Relaxed structures: InGaTe2

One point defect at a time was put into InGaTe2: Ga vacancy (site 3 of 3); Te-on-In antisite (site 1 of 3); In vacancy (site 3 of 3). The perfect cell has 24 atoms. Its lattice was held, and the atoms relaxed.

InGaTe2 (Pm), relaxed in PBEsol:
{"group": "Pm", "cell": {"a": 7.307, "b": 4.306, "c": 10.238, "beta": 90.61}, "sites": [["Ga", "1a", 0.0016, 0, 0.9919], ["Ga", "1a", 0.3337, 0, 0.6743], ["Ga", "1b", 0.4986, 0.5, 0.0004], ["In", "1a", 0.6674, 0, 0.332], ["In", "1b", 0.166, 0.5, 0.3267], ["In", "1b", 0.8324, 0.5, 0.6755], ["Te", "1a", 0.006, 0, 0.5039], ["Te", "1a", 0.3325, 0, 0.1575], ["Te", "1a", 0.6589, 0, 0.8407], ["Te", "1b", 0.1748, 0.5, 0.8359], ["Te", "1b", 0.4958, 0.5, 0.5047], ["Te", "1b", 0.8322, 0.5, 0.1566]]}

A neutral Ga vacancy (site 3 of 3) in InGaTe2 (Pm), 24-atom cell, relaxed in PBEsol:
23
Lattice="-7.307 4.3064 -0.0386 7.307 4.3064 0.0386 -0.0546 -4.3064 -10.2381" pbc="T T T"
Te 1.215 -2.153 -8.646
Te -2.48 0.001 -8.635
Te 4.827 -0.001 -8.596
Te 1.184 2.153 -8.608
In -1.231 -2.153 -7.065
In -4.904 0.039 -6.872
In -1.275 2.153 -6.867
In 2.403 -0.039 -6.833
Te -0.064 -0.039 -5.093
Te -3.668 2.153 -5.062
Te 3.683 2.153 -5.082
Te -0.064 4.345 -5.093
In 1.228 2.153 -3.357
Ga 4.839 4.257 -3.294
Ga -2.468 4.356 -3.332
In 1.183 6.46 -3.153
Te -1.283 2.153 -1.706
Te -4.827 4.314 -1.658
Te -1.319 6.46 -1.652
Te 2.48 4.298 -1.619
Ga -0.01 -0.001 -0.075
Ga -0.01 4.307 -0.075
Ga -3.641 2.153 -0.022

A neutral Te-on-In antisite (site 1 of 3) in InGaTe2 (Pm), 24-atom cell, relaxed in PBEsol:
24
Lattice="-7.307 4.3064 -0.0386 7.307 4.3064 0.0386 -0.0546 -4.3064 -10.2381" pbc="T T T"
Ga -3.684 -2.153 -10.252
Te -2.515 -0.059 -8.693
Te 4.792 0.059 -8.654
Te 1.229 2.153 -8.658
Te 1.178 -2.153 -8.622
In -1.251 -2.153 -6.893
In -4.908 0.003 -6.853
Te -1.255 2.153 -6.938
In 2.399 -0.003 -6.814
Te -3.67 2.153 -5.063
Te -0.051 -0.033 -5.049
Te 3.666 2.153 -5.032
Te -0.051 4.339 -5.049
In 1.21 2.153 -3.306
Ga -2.45 4.326 -3.344
Ga 4.857 4.287 -3.305
In 1.188 6.46 -3.335
Te -1.296 2.153 -1.671
Te -4.827 4.291 -1.659
Te -1.275 6.46 -1.667
Te 2.48 4.321 -1.621
Ga -0.005 0.018 -0.072
Ga -0.005 4.288 -0.072
Ga 3.643 2.153 0.003

A neutral In vacancy (site 3 of 3) in InGaTe2 (Pm), 24-atom cell, relaxed in PBEsol:
23
Lattice="-7.307 4.3064 -0.0386 7.307 4.3064 0.0386 -0.0546 -4.3064 -10.2381" pbc="T T T"
Ga 3.571 2.153 -10.169
Te 1.223 -2.153 -8.652
Te 4.828 -0.058 -8.591
Te -2.479 0.058 -8.63
Te 1.149 2.153 -8.576
In -1.231 -2.153 -6.962
In -4.914 0.042 -6.844
In 2.393 -0.042 -6.805
In -1.301 2.153 -6.674
Te -0.066 -0.024 -5.089
Te 3.671 2.153 -5.063
Te -0.066 4.331 -5.089
Te -3.721 2.153 -5.018
Ga -2.458 4.291 -3.358
In 1.19 2.153 -3.345
Ga 4.849 4.322 -3.319
Te -4.823 4.316 -1.651
Te -1.226 6.46 -1.729
Te -1.281 2.153 -1.648
Te 2.484 4.297 -1.612
Ga 3.698 2.153 -0.243
Ga 0.006 4.369 -0.094
Ga 0.006 8.551 -0.094
